Relaxed structures: Ga2SbAs

One point defect at a time was put into Ga2SbAs: Sb vacancy; Cu interstitial. The perfect cell has 32 atoms. Its lattice was held, and the atoms relaxed.

A neutral Sb vacancy in Ga2SbAs (P-4m2), 32-atom cell, relaxed in PBEsol (GPAW):
{"group": "I-42m", "cell": {"a": 11.816, "c": 11.802}, "sites": [["As", "16j", 0.001, 0.2473, 0.7555], ["Ga", "8i", 0.0831, 0.0831, 0.3602], ["Ga", "8i", 0.1363, 0.1363, 0.8761], ["Ga", "16j", 0.1251, 0.3688, 0.634], ["Sb", "2a", 0, 0, 0], ["Sb", "4c", 0, 0.5, 0], ["Sb", "8i", 0.2254, 0.2254, 0.4935]]}

A neutral Cu interstitial in Ga2SbAs (P-4m2), 32-atom cell, relaxed in PBEsol (GPAW):
33
Lattice="-5.9011 0 8.3553 -5.9011 0 -8.3553 -5.9011 -8.3553 0" pbc="T T T"
Ga -8.746 -2.112 -6.28
Sb -10.33 -4.194 -6.241
Sb -4.428 -0.004 -6.241
As -13.242 -6.277 -4.16
Ga -5.956 -4.198 -4.171
As -7.408 -2.174 -4.175
Ga -6.049 -0.12 -4.177
Cu -10.616 -6.277 -3.936
Ga -14.623 -6.277 -2.064
Ga -8.699 -6.277 -2.071
Sb -10.329 -4.192 -2.083
Ga -8.736 -2.109 -2.069
Sb -10.299 -0.013 -2.075
Sb -4.428 -0.006 -2.083
Ga -11.899 -8.343 0.016
As -13.284 -6.277 0.032
As -7.35 -6.277 0.02
Ga -11.899 -4.21 0.016
Ga -5.981 -4.193 0.007
As -13.249 -2.101 0.007
As -7.348 -2.097 0.007
Ga -0.08 -0.005 0.007
Ga -14.643 -6.277 2.14
Ga -8.72 -6.277 2.094
Sb -10.299 -4.188 2.088
Ga -8.746 -2.086 2.075
Sb -4.398 -0.01 2.088
As -13.236 -6.277 4.195
Ga -6.049 -4.078 4.178
As -7.408 -2.024 4.181
Ga -5.956 0 4.184
Sb -10.299 -4.185 6.28
Ga -8.736 -2.089 6.286
